Relaxed structures: Hf2V3Mo2

In Hf2V3Mo2, every Hf atom was replaced by Al, Zr or Nb. Each began in the structure of Hf2V3Mo2, and the atoms and the lattice relaxed within its symmetry.

Hf2V3Mo2 (R-3m), relaxed in PBEsol:
{"group": "R-3m", "cell": {"a": 4.448, "c": 19.231}, "sites": [["Hf", "6c", 0, 0, 0.4222], ["Mo", "6c", 0, 0, 0.145], ["V", "3a", 0, 0, 0], ["V", "6c", 0, 0, 0.2866]]}

Al2V3Mo2 (R-3m), relaxed in PBEsol:
{"group": "R-3m", "cell": {"a": 4.337, "c": 18.324}, "sites": [["Al", "6c", 0, 0, 0.4252], ["Mo", "6c", 0, 0, 0.1494], ["V", "3a", 0, 0, 0], ["V", "6c", 0, 0, 0.2865]]}

Al2V3Mo2 (started in R-3m), relaxed in HSE06:
{"group": "C2/m", "cell": {"a": 7.503, "b": 4.333, "c": 6.629, "beta": 112.06}, "sites": [["Al", "4i", 0.0743, 0.5, 0.7243], ["Mo", "4i", 0.15, 0, 0.45], ["V", "2a", 0, 0, 0], ["V", "4i", 0.2138, 0.5, 0.1387]]}

Al2V3Mo2 (started in R-3m), relaxed in HSE12s:
{"group": "C2/m", "cell": {"a": 7.485, "b": 4.325, "c": 6.617, "beta": 112.09}, "sites": [["Al", "4i", 0.0747, 0.5, 0.725], ["Mo", "4i", 0.1501, 0, 0.4505], ["V", "2a", 0, 0, 0], ["V", "4i", 0.2139, 0.5, 0.1393]]}

Zr2V3Mo2 (R-3m), relaxed in PBEsol:
{"group": "R-3m", "cell": {"a": 4.512, "c": 18.837}, "sites": [["Mo", "6c", 0, 0, 0.1445], ["V", "3a", 0, 0, 0], ["V", "6c", 0, 0, 0.2828], ["Zr", "6c", 0, 0, 0.4206]]}

Nb2V3Mo2 (R-3m), relaxed in PBEsol:
{"group": "R-3m", "cell": {"a": 4.417, "c": 18.511}, "sites": [["Mo", "6c", 0, 0, 0.1422], ["Nb", "6c", 0, 0, 0.4244], ["V", "3a", 0, 0, 0], ["V", "6c", 0, 0, 0.286]]}

Al2V3Mo2 (C2/m), held on the lattice of Hf2V3Mo2, relaxed in r2SCAN:
{"group": "C2/m", "cell": {"a": 7.756, "b": 4.48, "c": 6.975, "beta": 111.74}, "sites": [["Al", "4i", 0.0749, 0.5, 0.7245], ["Mo", "4i", 0.1513, 0, 0.4538], ["V", "2a", 0, 0, 0], ["V", "4i", 0.2129, 0.5, 0.1389]]}

Al2V3Mo2 (C2/m), held on the lattice of Hf2V3Mo2, relaxed in PBEsol:
{"group": "C2/m", "cell": {"a": 7.703, "b": 4.449, "c": 6.904, "beta": 111.82}, "sites": [["Al", "4i", 0.075, 0.5, 0.7249], ["Mo", "4i", 0.1513, 0, 0.4538], ["V", "2a", 0, 0, 0], ["V", "4i", 0.2131, 0.5, 0.1394]]}
